Relaxed structures: OsSb2

In OsSb2, every Sb atom was replaced by P or As. Each began in the structure of OsSb2, and the atoms and the lattice relaxed within its symmetry.

OsSb2 (Pnnm), relaxed in PBEsol (VASP):
{"group": "Pnnm", "cell": {"a": 5.956, "b": 6.689, "c": 3.205}, "sites": [["Os", "2a", 0, 0, 0], ["Sb", "4g", 0.1812, 0.3573, 0]]}

OsP2 (Pnnm), relaxed in PBEsol (VASP):
{"group": "Pnnm", "cell": {"a": 5.099, "b": 5.895, "c": 2.913}, "sites": [["Os", "2a", 0, 0, 0], ["P", "4g", 0.1622, 0.3716, 0]]}

OsAs2 (Pnnm), relaxed in PBEsol (VASP):
{"group": "Pnnm", "cell": {"a": 5.428, "b": 6.194, "c": 3.01}, "sites": [["As", "4g", 0.1704, 0.3648, 0], ["Os", "2a", 0, 0, 0]]}
